Relaxed structures from a DFT study of Ni on Ga's site in GaAs (F-43m)

They can include metastable forms and reference structures, such as a clean host or a free molecule. Learned potentials proposed many of the starting structures, and made any amorphous part.

A periodic cell (As27Ga26Ni, charge -1), relaxed in r2SCAN:
54
Lattice="-8.502 0 8.502 0 8.502 8.502 -8.502 8.502 0" pbc="T T T"
Ga -2.756 0.013 2.764
As -4.253 4.244 4.25
As -7.077 7.082 4.237
As -9.895 9.925 4.237
Ga -5.744 0.013 5.737
Ga -2.847 2.819 5.66
Ga -11.344 5.683 5.66
Ga -5.67 5.678 5.671
Ga -8.492 8.496 5.657
Ga -8.494 14.179 5.688
As -7.088 4.245 7.087
As -9.918 7.093 7.087
As -4.231 7.083 7.078
As -12.775 9.92 7.108
As -7.075 9.918 7.078
As -9.928 12.727 7.074
Ga -8.502 5.668 8.502
Ni -16.995 8.512 8.51
Ga -11.352 8.495 8.511
Ga -5.654 8.496 8.491
Ga -8.503 11.329 8.501
Ga -11.303 14.184 8.51
Ga -5.703 14.183 8.489
Ga -14.209 11.333 8.556
As -15.679 9.827 9.843
As -9.776 15.607 9.79
As -9.915 4.246 9.919
As -12.777 7.085 9.925
As -7.084 7.092 9.919
As -9.929 9.918 9.926
As -4.229 9.918 9.897
As -7.079 12.729 9.927
As -12.753 12.767 9.927
Ga -11.341 5.678 11.328
Ga -5.657 5.688 11.344
Ga -8.514 8.495 11.346
Ga -14.206 8.566 11.308
Ga -16.948 11.34 11.307
Ga -5.661 11.321 11.338
Ga -8.514 14.178 11.315
Ga -11.35 11.344 11.352
As -9.928 7.078 12.764
As -12.749 9.907 12.757
As -7.107 9.922 12.767
As -15.573 12.768 12.754
As -9.925 12.763 12.758
As -12.75 15.626 12.755
Ga -11.295 8.563 14.202
Ga -14.151 11.345 14.158
Ga -8.558 11.329 14.206
As -12.746 12.765 15.586
As -9.818 9.814 15.676
As -15.731 15.606 15.713
Ga -11.291 11.326 16.95

A periodic cell (As27Ga26Ni, charge +1), relaxed in r2SCAN:
54
Lattice="-8.502 0 8.502 0 8.502 8.502 -8.502 8.502 0" pbc="T T T"
Ga -2.848 0.045 2.825
Ga -2.829 5.626 2.817
Ga -8.508 5.729 2.814
Ga -8.506 11.277 2.822
Ga -5.626 8.482 2.879
As -4.258 4.23 4.245
As -7.077 7.07 4.275
As -9.924 9.898 4.274
Ga -2.883 8.498 5.62
Ga -5.68 0.046 5.654
Ga -2.831 2.858 5.671
Ga -5.687 5.625 5.673
Ga -8.502 8.484 5.685
Ga -5.686 11.339 5.67
As -7.109 4.181 7.088
As -9.917 7.054 7.088
As -4.288 7.076 7.062
As -12.731 9.897 7.081
As -7.101 9.921 7.085
As -9.919 12.775 7.083
Ni -8.508 0.099 8.497
Ga -8.513 5.626 8.493
Ga -14.194 5.73 8.503
Ga -2.824 5.733 8.476
Ga -11.32 8.485 8.502
Ga -5.7 8.487 8.487
Ga -14.187 11.276 8.491
Ga -2.841 11.282 8.479
Ga -8.509 11.355 8.496
As -9.841 15.711 9.836
As -9.915 4.18 9.899
As -12.729 7.07 9.928
As -7.108 7.057 9.899
As -15.605 9.704 9.908
As -9.921 9.921 9.903
As -4.289 9.905 9.905
As -12.759 12.745 9.907
As -7.1 12.78 9.906
Ga -5.687 5.66 11.317
Ga -8.519 8.488 11.305
Ga -11.337 11.34 11.317
Ga -5.69 11.363 11.316
As -9.943 7.077 12.719
As -12.76 9.938 12.746
As -7.101 9.906 12.716
As -9.93 12.75 12.735
As -12.765 15.56 12.743
As -15.597 12.745 12.751
Ga -8.522 5.732 14.177
Ga -8.532 11.284 14.161
Ga -11.342 14.162 14.166
As -9.909 9.727 15.593
As -12.769 12.748 15.579
As -15.672 15.71 15.665

A periodic cell (As27Ga26Ni, charge +1, net moment 2 μB), relaxed in r2SCAN:
54
Lattice="-8.502 0 8.502 0 8.502 8.502 -8.502 8.502 0" pbc="T T T"
Ga -2.829 0.038 2.832
Ga -5.668 2.854 2.832
Ga -8.499 5.686 2.835
As -4.251 4.25 4.25
As -7.083 7.09 4.252
As -9.912 9.917 4.261
Ga -5.674 0.038 5.668
Ga -8.499 2.826 5.69
Ga -2.838 2.853 5.667
Ga -11.329 5.673 5.676
Ga -5.661 5.685 5.661
Ga -8.497 8.504 5.676
As -7.082 4.253 7.082
As -9.916 7.084 7.09
As -4.249 7.09 7.082
As -12.747 9.914 7.09
As -7.083 9.92 7.086
As -9.917 12.749 7.086
Ga -11.312 2.826 8.507
Ga -5.687 2.831 8.494
Ga -14.175 5.687 8.508
Ga -8.501 5.673 8.502
Ga -2.83 5.688 8.492
Ga -11.332 8.504 8.507
Ga -5.672 8.504 8.498
Ga -8.502 11.34 8.502
Ni -8.495 16.932 8.508
As -15.676 9.836 9.831
As -9.92 4.253 9.922
As -12.756 7.091 9.921
As -7.086 7.083 9.916
As -9.92 9.92 9.919
As -4.256 9.915 9.914
As -12.759 12.742 9.925
As -7.088 12.751 9.918
As -9.883 15.62 9.885
Ga -8.507 2.832 11.318
Ga -11.346 5.685 11.339
Ga -5.673 5.676 11.33
Ga -14.193 8.533 11.316
Ga -8.506 8.504 11.328
Ga -11.336 11.34 11.339
As -9.922 7.089 12.75
As -7.091 9.917 12.743
As -15.581 12.741 12.747
As -12.751 9.918 12.755
As -9.92 12.741 12.764
As -12.75 15.569 12.755
Ga -8.51 5.687 14.168
Ga -11.31 8.533 14.193
Ga -14.166 11.34 14.171
As -12.742 12.741 15.586
As -15.624 15.62 15.619
As -9.82 9.825 15.685

A periodic cell (As27Ga26Ni, charge -3), relaxed in r2SCAN:
54
Lattice="-8.502 0 8.502 0 8.502 8.502 -8.502 8.502 0" pbc="T T T"
Ni -8.486 8.472 0.015
Ga -5.677 2.861 2.825
As -7.089 7.098 4.227
As -9.925 9.935 4.242
As -4.246 4.28 4.256
Ga -5.671 5.71 5.684
Ga -8.502 8.511 5.653
Ga -11.315 11.367 5.687
As -7.069 4.242 7.087
As -9.915 7.085 7.089
As -4.217 7.102 7.104
As -12.757 9.936 7.08
As -7.079 9.93 7.089
As -9.904 12.808 7.1
Ga -8.495 5.651 8.508
Ga -11.348 8.512 8.505
Ga -5.646 8.515 8.513
Ga -8.495 11.37 8.509
Ga -14.211 11.289 8.573
Ga -11.285 14.23 8.595
As -15.709 9.809 9.794
As -9.82 15.72 9.836
As -9.917 4.242 9.934
As -12.773 7.097 9.916
As -7.076 7.087 9.929
As -9.913 9.93 9.928
As -4.229 9.934 9.937
As -12.756 12.75 9.918
As -7.085 12.807 9.919
Ga -11.318 5.709 11.336
Ga -14.224 8.588 11.28
Ga -16.932 11.287 11.292
Ga -14.158 14.15 11.349
Ga -8.584 14.227 11.297
Ga -11.302 16.947 11.313
Ga -8.489 8.516 11.362
Ga -11.351 11.347 11.367
As -15.589 12.749 12.749
As -9.898 7.102 12.79
As -12.744 9.893 12.763
As -7.065 9.934 12.779
As -9.896 12.741 12.775
As -12.743 15.574 12.762
Ga -11.265 8.592 14.242
Ga -14.141 11.346 14.154
Ga -8.558 11.282 14.236
Ga -11.333 14.139 14.172
Ga -16.91 14.23 14.224
Ga -14.189 16.947 14.206
As -12.732 12.741 15.609
As -9.77 9.796 15.737
As -15.667 15.72 15.686
Ga -11.271 11.282 16.948
Ga -14.207 14.226 16.923

A periodic cell (As27Ga26Ni, charge -2, net moment 1 μB), relaxed in r2SCAN:
54
Lattice="-8.502 0 8.502 0 8.502 8.502 -8.502 8.502 0" pbc="T T T"
As -4.256 4.261 4.247
As -7.093 7.089 4.227
As -9.916 9.931 4.234
Ga -2.839 2.835 5.666
Ga -5.678 5.69 5.668
Ga -8.502 8.505 5.651
As -7.087 4.248 7.08
As -9.922 7.091 7.082
As -4.233 7.087 7.084
As -12.775 9.929 7.089
As -7.081 9.922 7.079
As -9.924 12.76 7.079
Ni -8.497 0.025 8.503
Ga -8.504 5.663 8.499
Ga -11.355 8.505 8.501
Ga -5.654 8.504 8.497
Ga -8.505 11.346 8.498
Ga -11.302 14.199 8.543
Ga -14.212 11.319 8.554
As -15.675 9.843 9.837
As -9.815 15.657 9.81
As -9.922 4.249 9.918
As -12.78 7.091 9.911
As -7.085 7.09 9.919
As -9.925 9.922 9.921
As -4.237 9.928 9.911
As -12.757 12.759 9.917
As -7.088 12.764 9.917
Ga -11.339 5.69 11.324
Ga -8.507 8.504 11.349
Ga -14.214 8.568 11.296
Ga -16.952 11.321 11.298
Ga -5.674 11.339 11.328
Ga -14.162 14.171 11.343
Ga -8.555 14.199 11.298
Ga -11.284 16.981 11.281
Ga -11.353 11.344 11.351
As -15.587 12.759 12.748
As -9.92 7.086 12.768
As -12.753 9.904 12.753
As -7.092 9.93 12.765
As -9.919 12.756 12.757
As -12.753 15.611 12.751
Ga -11.296 8.565 14.207
Ga -14.154 11.344 14.153
Ga -8.56 11.314 14.205
Ga -16.962 14.197 14.199
Ga -11.347 14.168 14.159
Ga -14.226 16.979 14.217
As -12.747 12.757 15.588
As -9.831 9.834 15.672
As -15.698 15.655 15.685
Ga -11.297 11.313 16.947
Ga -14.211 14.199 16.95

A periodic cell (As27Ga26Ni, net moment 1 μB), relaxed in r2SCAN with forces of up to 0.11 eV/Å left:
54
Lattice="-8.502 0 8.502 0 8.502 8.502 -8.502 8.502 0" pbc="T T T"
Ga -2.796 0.028 2.8
Ga -5.67 2.841 2.831
Ga -8.511 5.7 2.818
As -4.25 4.239 4.251
As -7.074 7.076 4.259
As -9.906 9.914 4.259
Ga -5.706 0.028 5.701
Ga -2.833 2.843 5.669
Ga -11.339 5.681 5.668
Ga -5.674 5.657 5.676
Ga -8.491 8.496 5.673
As -7.093 4.218 7.091
As -9.913 7.081 7.091
As -4.253 7.079 7.076
As -12.749 9.912 7.096
As -7.081 9.922 7.086
As -9.918 12.753 7.084
Ni -8.507 0.072 8.5
Ga -14.192 5.703 8.497
Ga -8.502 5.655 8.502
Ga -2.807 5.708 8.505
Ga -11.335 8.496 8.512
Ga -5.669 8.496 8.494
Ga -14.189 11.312 8.528
Ga -8.501 11.345 8.503
As -9.813 15.651 9.831
As -9.911 4.218 9.912
As -12.748 7.078 9.93
As -7.089 7.081 9.914
As -15.622 9.789 9.888
As -9.92 9.922 9.92
As -4.252 9.913 9.908
As -12.752 12.759 9.922
As -7.083 12.755 9.922
Ga -11.33 5.657 11.329
Ga -5.665 5.681 11.336
Ga -8.511 8.497 11.332
Ga -16.973 11.314 11.32
Ga -11.34 11.347 11.339
Ga -14.159 8.525 11.351
As -9.927 7.077 12.748
As -7.097 9.915 12.748
As -12.751 9.926 12.755
As -15.581 12.76 12.754
As -9.925 12.762 12.752
As -12.752 15.598 12.754
Ga -8.495 5.706 14.192
Ga -11.342 8.528 14.16
Ga -14.165 11.347 14.168
Ga -8.541 11.318 14.18
As -9.882 9.806 15.617
As -12.753 12.761 15.584
As -15.68 15.653 15.689
Ga -11.321 11.315 16.969

A periodic cell (As64Ga63Ni, charge +1), relaxed in r2SCAN:
128
Lattice="-11.336 0 11.336 0 11.336 11.336 -11.336 11.336 0" pbc="T T T"
Ga -5.673 5.675 0.003
Ga -2.814 0.034 2.816
Ga -5.676 2.845 2.832
Ga -2.823 5.641 2.825
Ga -8.505 5.685 2.832
Ga -5.652 8.486 2.841
Ga -11.325 8.577 2.806
Ga -11.323 14.111 2.816
As -4.247 4.239 4.25
As -7.079 7.078 4.257
As -9.897 9.921 4.275
As -12.745 12.745 4.271
Ga -5.668 0.028 5.668
Ga -8.504 2.845 5.659
Ga -11.336 5.676 5.663
Ga -5.667 5.661 5.669
Ga -0.002 5.674 5.674
Ga -14.166 8.511 5.67
Ga -8.496 8.486 5.685
Ga -2.837 8.488 5.656
Ga -11.324 11.329 5.688
Ga -5.667 11.321 5.669
Ga -14.167 14.18 5.679
Ga -8.496 14.174 5.679
As -7.086 4.239 7.089
As -9.92 7.068 7.098
As -4.253 7.079 7.084
As -12.749 9.912 7.095
As -7.088 9.913 7.092
As -15.577 12.748 7.095
As -9.914 12.761 7.094
As -12.749 15.594 7.093
Ga -8.523 0.034 8.519
Ga -8.512 5.641 8.512
Ga -2.828 5.685 8.507
Ga -17.003 8.511 8.507
Ga -11.334 8.492 8.511
Ga -5.679 8.489 8.499
Ga -14.16 11.333 8.513
Ga -8.505 11.335 8.508
Ga -16.994 14.18 8.504
Ga -11.332 14.18 8.51
Ga -5.678 14.175 8.497
As -9.935 4.201 9.932
As -12.751 7.069 9.921
As -7.096 7.069 9.923
As -15.577 9.912 9.923
As -9.921 9.914 9.922
As -4.269 9.929 9.899
As -18.403 12.743 9.927
As -12.749 12.76 9.923
As -7.093 12.761 9.917
As -15.579 15.593 9.922
As -9.917 15.606 9.919
As -12.747 18.446 9.923
Ni -11.338 0.133 11.335
Ga -11.336 5.649 11.337
Ga -5.663 5.674 11.331
Ga -14.162 8.492 11.338
Ga -8.51 8.493 11.336
Ga -2.796 8.583 11.319
Ga -16.985 11.329 11.348
Ga -11.335 11.338 11.337
Ga -5.685 11.332 11.327
Ga -19.861 14.108 11.346
Ga -2.816 14.115 11.316
Ga -14.162 14.179 11.34
Ga -8.508 14.18 11.334
Ga -11.333 17.027 11.34
Ga -19.871 8.579 11.351
As -12.738 4.2 12.739
As -7.094 9.914 12.749
As -4.265 12.747 12.745
As -15.565 18.459 12.744
As -12.648 21.392 12.663
As -15.574 7.068 12.752
As -9.921 7.069 12.751
As -18.398 9.922 12.776
As -12.75 9.914 12.751
As -21.263 12.57 12.752
As -15.578 12.761 12.757
As -9.922 12.761 12.75
As -18.431 15.565 12.757
As -12.754 15.606 12.755
As -7.09 15.595 12.752
As -9.919 18.447 12.755
Ga -11.336 8.493 14.162
Ga -5.671 8.512 14.164
Ga -19.786 11.343 14.224
Ga -14.165 11.335 14.167
Ga -8.512 11.335 14.16
Ga -16.994 14.173 14.176
Ga -11.338 14.181 14.164
Ga -19.839 16.997 14.169
Ga -14.164 17.032 14.164
As -12.749 7.069 15.576
As -15.58 9.914 15.583
As -9.923 9.913 15.577
As -7.094 12.749 15.578
As -18.39 12.765 15.618
As -12.756 12.762 15.579
As -21.25 15.567 15.58
As -15.583 15.609 15.582
As -9.921 15.595 15.582
As -18.425 18.425 15.584
As -12.745 18.455 15.569
As -15.577 21.257 15.576
Ga -8.507 8.512 17.001
Ga -11.345 11.332 16.985
Ga -14.176 14.176 16.993
Ga -17.005 17.018 17.003
As -12.773 9.928 18.402
As -9.927 12.748 18.405
As -15.618 12.767 18.389
As -18.425 15.609 18.426
As -12.758 15.573 18.424
As -15.586 18.425 18.423
As -21.263 18.457 18.442
As -18.432 21.257 18.431
Ga -14.219 11.355 19.787
Ga -19.843 17.032 19.845
Ga -14.171 16.998 19.838
Ga -11.35 8.582 19.872
Ga -11.358 14.119 19.851
As -12.742 12.587 21.259
As -15.581 15.57 21.251
As -18.44 18.457 21.264
As -21.349 21.392 21.357

A periodic cell (As64Ga63Ni, charge -1, net moment 2 μB), relaxed in r2SCAN:
128
Lattice="-11.336 0 11.336 0 11.336 11.336 -11.336 11.336 0" pbc="T T T"
Ga -2.821 5.645 2.822
Ga -8.508 5.679 2.828
As -12.749 12.749 4.24
As -4.25 4.246 4.251
As -7.084 7.085 4.252
As -9.912 9.917 4.251
Ga -5.668 0.001 5.668
Ga -11.339 5.675 5.662
Ga -5.667 5.667 5.668
Ga -8.508 8.5 5.67
Ga -11.334 11.335 5.66
Ga -5.67 11.335 5.667
Ga -14.161 14.165 5.662
As -7.085 4.246 7.085
As -9.918 7.077 7.093
As -4.25 7.085 7.085
As -12.752 9.92 7.084
As -7.086 9.915 7.087
As -15.587 12.757 7.085
As -9.919 12.754 7.084
As -12.754 15.59 7.087
Ga -8.513 5.645 8.514
Ga -11.34 8.498 8.503
Ga -5.667 8.502 8.509
Ga -14.171 11.336 8.502
Ga -8.501 11.339 8.501
Ga -17.01 14.165 8.511
Ga -11.332 14.176 8.503
Ga -14.162 17.017 8.51
As -9.927 4.216 9.926
As -12.751 7.076 9.921
As -7.092 7.079 9.917
As -15.588 9.92 9.92
As -9.919 9.918 9.918
As -4.246 9.921 9.913
As -18.431 12.749 9.922
As -12.752 12.757 9.919
As -7.083 12.755 9.919
As -15.584 15.59 9.917
As -9.921 15.598 9.922
As -12.751 18.444 9.92
Ni -11.354 0.129 11.326
Ga -11.336 5.646 11.336
Ga -17.01 5.675 11.333
Ga -5.663 5.674 11.338
Ga -14.169 8.498 11.333
Ga -8.503 8.499 11.339
Ga -17.012 11.335 11.339
Ga -11.336 11.337 11.336
Ga -5.659 11.336 11.334
Ga -14.169 14.176 11.34
Ga -8.502 14.176 11.333
Ga -11.335 17.027 11.337
Ga -19.86 14.13 11.374
Ga -14.131 19.889 11.359
As -12.745 4.215 12.745
As -21.257 12.657 12.748
As -4.238 12.75 12.749
As -15.576 18.44 12.744
As -12.652 21.338 12.668
As -15.579 7.077 12.754
As -9.921 7.077 12.751
As -18.422 9.917 12.759
As -12.753 9.918 12.753
As -7.084 9.92 12.752
As -15.588 12.754 12.752
As -9.919 12.757 12.753
As -18.421 15.587 12.75
As -12.75 15.598 12.751
As -7.086 15.589 12.755
As -9.917 18.441 12.754
Ga -22.632 14.129 14.146
Ga -11.357 19.881 14.139
Ga -14.128 22.645 14.129
Ga -17.002 8.5 14.164
Ga -11.333 8.499 14.169
Ga -14.171 11.339 14.171
Ga -8.502 11.336 14.171
Ga -19.818 11.354 14.19
Ga -17.003 14.178 14.171
Ga -11.339 14.175 14.17
Ga -5.661 14.164 14.161
Ga -19.835 17 14.173
Ga -14.168 17.021 14.167
Ga -16.997 19.842 14.171
As -12.754 7.078 15.58
As -15.585 9.915 15.586
As -9.92 9.92 15.588
As -18.405 12.763 15.603
As -12.752 12.754 15.588
As -7.085 12.758 15.587
As -21.258 15.586 15.586
As -15.584 15.601 15.581
As -9.917 15.59 15.585
As -18.421 18.427 15.586
As -12.746 18.437 15.579
As -15.577 21.266 15.577
Ga -14.163 8.502 17.004
Ga -11.338 11.335 17.013
Ga -19.836 14.178 17.006
Ga -14.174 14.18 16.999
Ga -8.51 14.165 17.01
Ga -22.668 17.01 17.009
Ga -17.005 17.01 17.004
Ga -19.837 19.841 17.011
Ga -14.172 19.842 16.997
As -12.758 9.92 18.426
As -9.922 12.75 18.432
As -15.607 12.765 18.4
As -18.427 15.6 18.424
As -12.754 15.593 18.415
As -21.264 18.441 18.432
As -15.588 18.429 18.42
As -18.431 21.266 18.43
Ga -14.193 11.361 19.814
Ga -11.377 14.141 19.85
Ga -17.008 14.179 19.834
Ga -19.841 17.022 19.84
Ga -14.175 17.003 19.834
Ga -17.012 19.842 19.837
Ga -22.646 19.891 19.879
Ga -19.879 22.646 19.88
As -12.762 12.687 21.244
As -15.592 15.593 21.254
As -18.43 18.438 21.263
As -21.342 21.345 21.358
Ga -14.157 14.14 22.63
Ga -19.871 19.883 22.649

A periodic cell (As64Ga63Ni, net moment 3 μB), relaxed in r2SCAN:
128
Lattice="-11.336 0 11.336 0 11.336 11.336 -11.336 11.336 0" pbc="T T T"
Ni -0.002 0.003 0.002
Ga -5.663 5.665 0.004
Ga -5.667 2.837 2.834
Ga -8.505 5.675 2.831
Ga -2.835 5.668 2.835
Ga -5.671 8.505 2.833
As -7.086 7.088 4.25
As -9.923 9.919 4.246
As -12.756 12.751 4.245
As -4.252 4.252 4.252
Ga -5.668 0.005 5.668
Ga -8.503 2.837 5.669
Ga -2.833 2.836 5.666
Ga -11.332 5.665 5.673
Ga -5.669 5.672 5.667
Ga -0.004 5.665 5.664
Ga -14.17 8.504 5.668
Ga -8.503 8.505 5.665
Ga -2.833 8.505 5.671
Ga -11.34 11.336 5.663
Ga -5.668 11.332 5.669
Ga -8.504 14.168 5.669
As -7.084 4.252 7.084
As -9.918 7.088 7.085
As -4.25 7.087 7.085
As -12.754 9.921 7.085
As -7.087 9.92 7.086
As -15.587 12.755 7.084
As -9.924 12.751 7.084
As -12.754 15.588 7.086
Ga -5.669 2.837 8.502
Ga -14.167 5.666 8.505
Ga -8.501 5.668 8.5
Ga -2.832 5.675 8.504
Ga -17.004 8.503 8.502
Ga -11.337 8.504 8.502
Ga -5.666 8.505 8.502
Ga -14.17 11.338 8.502
Ga -8.503 11.339 8.502
Ga -11.336 14.171 8.503
Ga -5.669 14.167 8.505
Ga -8.503 17.005 8.503
As -9.917 4.248 9.919
As -12.75 7.086 9.921
As -7.086 7.087 9.918
As -15.586 9.921 9.918
As -9.918 9.92 9.918
As -4.248 9.918 9.923
As -18.426 12.752 9.915
As -12.752 12.753 9.919
As -7.085 12.75 9.924
As -15.585 15.589 9.918
As -9.922 15.589 9.921
As -12.751 18.431 9.921
Ga -11.336 5.663 11.337
Ga -5.672 5.665 11.331
Ga -14.17 8.504 11.335
Ga -8.502 8.503 11.337
Ga -17.009 11.336 11.332
Ga -11.336 11.336 11.336
Ga -5.664 11.335 11.34
Ga -19.857 14.15 11.341
Ga -14.169 14.171 11.336
Ga -8.504 14.171 11.335
Ga -11.336 17.013 11.336
Ga -14.155 19.854 11.348
As -18.425 9.919 12.748
As -21.307 12.693 12.699
As -15.587 12.751 12.748
As -12.75 15.589 12.75
As -12.693 21.307 12.694
As -12.753 4.248 12.754
As -15.586 7.088 12.754
As -9.921 7.086 12.751
As -12.753 9.92 12.753
As -7.086 9.92 12.753
As -9.919 12.753 12.752
As -4.246 12.751 12.757
As -18.428 15.579 12.753
As -7.087 15.588 12.753
As -15.588 18.421 12.754
As -9.921 18.431 12.75
Ga -22.667 14.148 14.149
Ga -14.15 22.661 14.149
Ga -8.505 5.666 14.167
Ga -11.335 8.503 14.169
Ga -5.668 8.504 14.169
Ga -19.853 11.341 14.154
Ga -14.169 11.339 14.169
Ga -8.502 11.338 14.17
Ga -17.003 14.168 14.167
Ga -11.337 14.171 14.168
Ga -14.169 17.005 14.168
Ga -11.348 19.853 14.155
As -12.754 7.087 15.586
As -15.585 9.92 15.585
As -9.918 9.92 15.586
As -18.424 12.755 15.584
As -12.748 12.751 15.587
As -7.085 12.755 15.587
As -21.255 15.578 15.579
As -15.587 15.588 15.586
As -9.919 15.588 15.585
As -18.422 18.42 15.585
As -12.755 18.421 15.588
As -15.582 21.257 15.582
Ga -8.502 8.503 17.004
Ga -11.332 11.335 17.008
Ga -14.168 14.168 17.003
Ga -17.004 17.004 17.004
As -12.748 9.919 18.425
As -15.582 12.755 18.425
As -9.915 12.751 18.426
As -18.421 15.587 18.421
As -12.754 15.578 18.429
As -21.254 18.422 18.42
As -15.586 18.419 18.422
As -18.426 21.257 18.426
Ga -14.154 11.339 19.854
Ga -11.339 14.15 19.857
Ga -22.66 19.856 19.854
Ga -19.858 22.662 19.858
As -12.698 12.694 21.306
As -15.578 15.577 21.255
As -18.42 18.421 21.254
As -21.317 21.312 21.317
Ga -14.149 14.148 22.668
Ga -19.854 19.855 22.66

A periodic cell (As64Ga63Ni, charge -2, net moment 1 μB), relaxed in r2SCAN with forces of up to 0.10 eV/Å left:
128
Lattice="-11.336 0 11.336 0 11.336 11.336 -11.336 11.336 0" pbc="T T T"
As -4.247 4.25 4.246
As -7.087 7.087 4.246
As -9.92 9.925 4.225
As -12.743 12.754 4.22
Ga -11.336 11.338 5.643
Ga -14.157 14.156 5.649
Ga -5.667 5.67 5.665
Ga -8.514 8.516 5.652
As -7.087 4.25 7.085
As -9.915 7.087 7.085
As -4.248 7.086 7.085
As -12.753 9.923 7.076
As -7.085 9.916 7.085
As -15.589 12.76 7.083
As -9.918 12.753 7.075
As -12.757 15.586 7.079
Ga -8.515 5.655 8.514
Ga -11.341 8.503 8.498
Ga -5.653 8.515 8.513
Ga -14.175 11.335 8.497
Ga -8.498 11.343 8.498
Ga -17.025 14.154 8.515
Ga -11.331 14.174 8.495
Ga -14.161 17.01 8.51
As -9.926 4.23 9.926
As -12.754 7.083 9.917
As -7.085 7.087 9.915
As -15.595 9.923 9.919
As -9.917 9.921 9.917
As -4.224 9.924 9.919
As -18.456 12.75 9.928
As -12.754 12.756 9.915
As -7.075 12.752 9.919
As -15.592 15.585 9.914
As -9.918 15.591 9.918
As -12.751 18.436 9.916
Ni -11.302 0.059 11.301
Ga -11.338 5.654 11.338
Ga -14.176 8.502 11.331
Ga -8.498 8.503 11.341
Ga -17.031 11.335 11.338
Ga -11.337 11.338 11.336
Ga -5.642 11.337 11.336
Ga -14.176 14.172 11.339
Ga -8.495 14.174 11.331
Ga -17.002 17.007 11.343
Ga -11.336 17.021 11.335
Ga -19.89 14.128 11.398
Ga -14.113 19.888 11.378
As -12.632 21.361 12.634
As -12.749 4.232 12.75
As -21.334 12.677 12.718
As -4.218 12.754 12.742
As -18.428 15.587 12.747
As -15.574 18.434 12.741
As -15.588 7.087 12.757
As -9.917 7.083 12.754
As -18.449 9.921 12.75
As -12.755 9.918 12.754
As -7.076 9.922 12.753
As -15.596 12.752 12.752
As -9.916 12.756 12.753
As -12.754 15.591 12.752
As -7.08 15.585 12.757
As -9.918 18.436 12.75
Ga -19.862 11.393 14.144
Ga -22.614 14.155 14.144
Ga -11.379 19.887 14.115
Ga -14.11 22.628 14.11
Ga -14.157 5.659 14.156
Ga -17.019 8.517 14.156
Ga -11.332 8.501 14.175
Ga -14.174 11.341 14.173
Ga -8.497 11.334 14.174
Ga -17.013 14.176 14.175
Ga -11.34 14.172 14.174
Ga -5.649 14.155 14.155
Ga -19.83 17.004 14.18
Ga -14.173 17.015 14.173
Ga -8.512 17.011 14.159
Ga -16.988 19.84 14.173
As -12.757 7.086 15.587
As -15.587 9.915 15.585
As -9.918 9.922 15.594
As -18.415 12.754 15.596
As -12.752 12.752 15.595
As -7.083 12.76 15.587
As -21.254 15.6 15.595
As -15.587 15.591 15.586
As -9.915 15.585 15.59
As -18.417 18.434 15.589
As -12.742 18.433 15.575
As -15.575 21.272 15.576
Ga -14.158 8.516 17.015
Ga -17.003 11.342 17.003
Ga -11.338 11.334 17.029
Ga -19.832 14.18 16.998
Ga -14.175 14.176 17.012
Ga -8.515 14.155 17.022
Ga -22.666 17.009 17.005
Ga -17.005 17.01 17.005
Ga -11.343 17.007 17.002
Ga -19.835 19.839 17.018
Ga -14.174 19.84 16.99
Ga -17.006 22.667 17.005
As -12.752 9.919 18.445
As -15.594 12.754 18.415
As -18.42 15.591 18.421
As -12.748 15.587 18.427
As -21.259 18.418 18.419
As -15.589 18.433 18.419
As -18.434 21.27 18.434
As -9.928 12.75 18.453
Ga -16.997 14.179 19.832
Ga -19.833 17.012 19.833
Ga -14.179 17.004 19.831
Ga -17.019 19.839 19.836
Ga -14.142 11.392 19.861
Ga -11.397 14.129 19.887
Ga -22.622 19.864 19.868
Ga -19.902 22.618 19.9
As -12.717 12.678 21.332
As -15.595 15.6 21.254
As -18.419 18.417 21.258
As -21.352 21.292 21.351
Ga -14.142 14.155 22.614
Ga -19.87 19.863 22.621
Ga -17.006 17.008 22.666

A periodic cell (As27Ga26Ni, charge -1, net moment 2 μB), relaxed in r2SCAN with forces of up to 0.10 eV/Å left:
54
Lattice="-8.502 0 8.502 0 8.502 8.502 -8.502 8.502 0" pbc="T T T"
As -9.917 9.916 4.246
As -4.252 4.258 4.253
As -7.082 7.079 4.252
Ga -2.833 2.837 5.666
Ga -5.681 5.662 5.686
Ga -8.501 8.501 5.666
As -7.096 4.217 7.095
As -9.918 7.08 7.088
As -4.247 7.083 7.088
As -12.755 9.919 7.086
As -7.084 9.923 7.086
As -9.923 12.762 7.081
Ni -8.52 0.072 8.487
Ga -8.503 5.654 8.503
Ga -11.34 8.501 8.505
Ga -5.667 8.502 8.502
Ga -14.196 11.293 8.536
Ga -8.502 11.351 8.504
Ga -11.304 14.208 8.53
As -9.91 4.216 9.91
As -12.751 7.078 9.925
As -7.087 7.08 9.919
As -15.618 9.816 9.892
As -9.919 9.923 9.921
As -4.24 9.916 9.915
As -12.752 12.752 9.909
As -7.078 12.76 9.929
As -9.834 15.661 9.851
Ga -11.319 5.659 11.326
Ga -14.173 8.522 11.334
Ga -8.504 8.502 11.341
Ga -16.969 11.296 11.314
Ga -11.343 11.342 11.345
Ga -5.666 11.332 11.336
Ga -14.171 14.158 11.334
Ga -8.53 14.204 11.31
Ga -11.311 16.987 11.312
As -9.908 12.758 12.748
As -9.918 7.082 12.758
As -12.756 9.908 12.75
As -7.088 9.919 12.763
As -15.595 12.754 12.757
As -12.755 15.577 12.754
Ga -11.339 8.524 14.168
Ga -14.162 11.341 14.164
Ga -8.547 11.304 14.187
Ga -16.975 14.208 14.202
Ga -11.337 14.157 14.17
Ga -14.196 16.989 14.196
As -9.906 9.843 15.598
As -12.76 12.759 15.598
As -15.655 15.662 15.674
Ga -11.32 11.304 16.961
Ga -14.198 14.204 16.981
